Relaxed structures: ZnO

A uniaxial stress strained ZnO along [111]. Positive strain is tensile. The atoms and the rest of the lattice relaxed, so that the only stress is the imposed one.

ZnO (F-43m), -0.8% uniaxial strain along [111], relaxed in PBE (Quantum ESPRESSO):
{"group": "R3m", "cell": {"a": 3.274, "c": 7.936}, "sites": [["O", "3a", 0, 0, 0.2508], ["Zn", "3a", 0, 0, 0.9992]]}

ZnO (F-43m), +0.8% uniaxial strain along [111], relaxed in PBE (Quantum ESPRESSO):
{"group": "R3m", "cell": {"a": 3.258, "c": 8.064}, "sites": [["O", "3a", 0, 0, 0.2492], ["Zn", "3a", 0, 0, 0.0008]]}

ZnO (F-43m), +1.6% uniaxial strain along [111], relaxed in PBE (Quantum ESPRESSO):
{"group": "R3m", "cell": {"a": 3.251, "c": 8.128}, "sites": [["O", "3a", 0, 0, 0.2485], ["Zn", "3a", 0, 0, 0.0015]]}

ZnO (F-43m), +1.6% uniaxial strain along [111], other dimensions held, relaxed in PBE (Quantum ESPRESSO):
{"group": "R3m", "cell": {"a": 3.266, "c": 8.128}, "sites": [["O", "3a", 0, 0, 0.7511], ["Zn", "3a", 0, 0, 0.9989]]}
